Relaxed structures: Sr3SnO

In Sr3SnO, one Sn atom in 8 was replaced by S, Se or Te. All runs used one cell of 40 atoms, in which the atoms and the lattice relaxed.

Sr3SnO (Pm-3m), relaxed in LDA (VASP):
{"group": "Pm-3m", "cell": {"a": 5.039}, "sites": [["O", "1b", 0.5, 0.5, 0.5], ["Sn", "1a", 0, 0, 0], ["Sr", "3c", 0, 0.5, 0.5]]}

Sr3SnO (Pm-3m), relaxed in HSEsol (our DFT code):
{"group": "Pm-3m", "cell": {"a": 5.091}, "sites": [["O", "1b", 0.5, 0.5, 0.5], ["Sn", "1a", 0, 0, 0], ["Sr", "3c", 0, 0.5, 0.5]]}

S substituting for Sn in Sr3SnO (Pm-3m), 1 in 8, spin-polarized, relaxed in r2SCAN (our DFT code):
{"group": "Pm-3m", "cell": {"a": 10.254}, "sites": [["O", "8g", 0.2474, 0.2474, 0.2474], ["S", "1a", 0, 0, 0], ["Sn", "1b", 0.5, 0.5, 0.5], ["Sn", "3c", 0, 0.5, 0.5], ["Sn", "3d", 0, 0, 0.5], ["Sr", "12i", 0, 0.2534, 0.2534], ["Sr", "12j", 0.2508, 0.2508, 0.5]]}

S substituting for Sn in Sr3SnO (Pm-3m), 1 in 8, spin-polarized, relaxed in PBEsol (our DFT code):
{"group": "Pm-3m", "cell": {"a": 10.156}, "sites": [["O", "8g", 0.2479, 0.2479, 0.2479], ["S", "1a", 0, 0, 0], ["Sn", "1b", 0.5, 0.5, 0.5], ["Sn", "3c", 0, 0.5, 0.5], ["Sn", "3d", 0, 0, 0.5], ["Sr", "12i", 0, 0.2523, 0.2523], ["Sr", "12j", 0.2505, 0.2505, 0.5]]}

Se substituting for Sn in Sr3SnO (Pm-3m), 1 in 8, spin-polarized, relaxed in r2SCAN (our DFT code):
{"group": "Pm-3m", "cell": {"a": 10.264}, "sites": [["O", "8g", 0.2477, 0.2477, 0.2477], ["Se", "1a", 0, 0, 0], ["Sn", "1b", 0.5, 0.5, 0.5], ["Sn", "3c", 0, 0.5, 0.5], ["Sn", "3d", 0, 0, 0.5], ["Sr", "12i", 0, 0.2541, 0.2541], ["Sr", "12j", 0.251, 0.251, 0.5]]}

Se substituting for Sn in Sr3SnO (Pm-3m), 1 in 8, spin-polarized, relaxed in PBEsol (our DFT code):
{"group": "Pm-3m", "cell": {"a": 10.167}, "sites": [["O", "8g", 0.2483, 0.2483, 0.2483], ["Se", "1a", 0, 0, 0], ["Sn", "1b", 0.5, 0.5, 0.5], ["Sn", "3c", 0, 0.5, 0.5], ["Sn", "3d", 0, 0, 0.5], ["Sr", "12i", 0, 0.2531, 0.2531], ["Sr", "12j", 0.2506, 0.2506, 0.5]]}

Te substituting for Sn in Sr3SnO (Pm-3m), 1 in 8, relaxed in r2SCAN (our DFT code):
{"group": "Pm-3m", "cell": {"a": 10.284}, "sites": [["O", "8g", 0.2483, 0.2483, 0.2483], ["Sn", "1b", 0.5, 0.5, 0.5], ["Sn", "3c", 0, 0.5, 0.5], ["Sn", "3d", 0, 0, 0.5], ["Sr", "12i", 0, 0.2555, 0.2555], ["Sr", "12j", 0.2512, 0.2512, 0.5], ["Te", "1a", 0, 0, 0]]}

Te substituting for Sn in Sr3SnO (Pm-3m), 1 in 8, relaxed in PBEsol (our DFT code):
{"group": "Pm-3m", "cell": {"a": 10.178}, "sites": [["O", "8g", 0.2485, 0.2485, 0.2485], ["Sn", "1b", 0.5, 0.5, 0.5], ["Sn", "3c", 0, 0.5, 0.5], ["Sn", "3d", 0, 0, 0.5], ["Sr", "12i", 0, 0.2552, 0.2552], ["Sr", "12j", 0.2513, 0.2513, 0.5], ["Te", "1a", 0, 0, 0]]}

Te substituting for Sn in Sr3SnO (Pm-3m), 1 in 8, relaxed in LDA (VASP):
{"group": "Pm-3m", "cell": {"a": 10.071}, "sites": [["O", "8g", 0.2486, 0.2486, 0.2486], ["Sn", "1b", 0.5, 0.5, 0.5], ["Sn", "3c", 0, 0.5, 0.5], ["Sn", "3d", 0, 0, 0.5], ["Sr", "12i", 0, 0.2548, 0.2548], ["Sr", "12j", 0.2512, 0.2512, 0.5], ["Te", "1a", 0, 0, 0]]}

Te substituting for Sn in Sr3SnO (Pm-3m), 1 in 8, relaxed in HSE06 (our DFT code):
{"group": "Pm-3m", "cell": {"a": 10.283}, "sites": [["O", "8g", 0.2482, 0.2482, 0.2482], ["Sn", "1b", 0.5, 0.5, 0.5], ["Sn", "3c", 0, 0.5, 0.5], ["Sn", "3d", 0, 0, 0.5], ["Sr", "12i", 0, 0.255, 0.255], ["Sr", "12j", 0.251, 0.251, 0.5], ["Te", "1a", 0, 0, 0]]}
